Relaxed structures: TiNbO4

Films of TiNbO4 with (010) faces were cut to different thicknesses. Each has the bulk's composition, and bare surfaces. Indices refer to the conventional cell of the ordered crystal (Cmmm). On the tetragonal axes of the simpler crystal in which Ti and Nb aren't told apart, (010) is of the type {110}. The in-plane lattice was held at the bulk's, and all atoms relaxed.

The (010) surface of TiNbO4 (Cmmm), 6.8 Å film, relaxed in PBEsol:
12
Lattice="2.9518 0 0 0 6.621 0 0 0 19.1693" pbc="T T F"
O 1.476 0 6.479
Nb 0 0 7.653
O 0 2.042 7.803
O 0 4.579 7.803
Ti 1.476 3.311 8.172
O 1.476 0 9.146
O 1.476 3.311 10.024
Ti 1.476 0 10.998
O 0 1.269 11.366
O 0 5.352 11.366
Nb 0 3.311 11.517
O 1.476 3.311 12.69

The (010) surface of TiNbO4 (Cmmm), 10.1 Å film, relaxed in PBEsol:
18
Lattice="2.9518 0 0 0 6.621 0 0 0 22.5491" pbc="T T F"
O 1.476 0 6.608
O 0 2.045 7.74
O 0 4.576 7.74
Nb 0 0 7.799
Ti 1.476 3.311 8.005
O 1.476 0 9.232
O 1.476 3.311 9.822
Ti 1.476 0 11.275
O 0 1.307 11.275
Nb 0 3.311 11.275
O 0 5.314 11.275
O 1.476 3.311 12.727
O 1.476 0 13.318
Ti 1.476 3.311 14.544
Nb 0 0 14.75
O 0 2.045 14.809
O 0 4.576 14.809
O 1.476 0 15.941

The (010) surface of TiNbO4 (Cmmm), 13.5 Å film, relaxed in PBEsol:
24
Lattice="2.9518 0 0 0 6.621 0 0 0 25.9289" pbc="T T F"
O 1.476 0 6.533
Nb 0 0 7.73
O 0 2.049 7.746
O 0 4.572 7.746
Ti 1.476 3.311 8.071
O 1.476 0 9.149
O 1.476 3.311 9.877
Ti 1.476 0 11.179
O 0 1.314 11.205
O 0 5.307 11.205
Nb 0 3.311 11.37
O 1.476 3.311 12.784
O 1.476 0 13.145
Nb 0 0 14.558
O 0 1.997 14.724
Ti 1.476 3.311 14.75
O 0 4.624 14.724
O 1.476 0 16.052
O 1.476 3.311 16.78
Ti 1.476 0 17.858
O 0 1.261 18.183
Nb 0 3.311 18.199
O 0 5.36 18.183
O 1.476 3.311 19.396
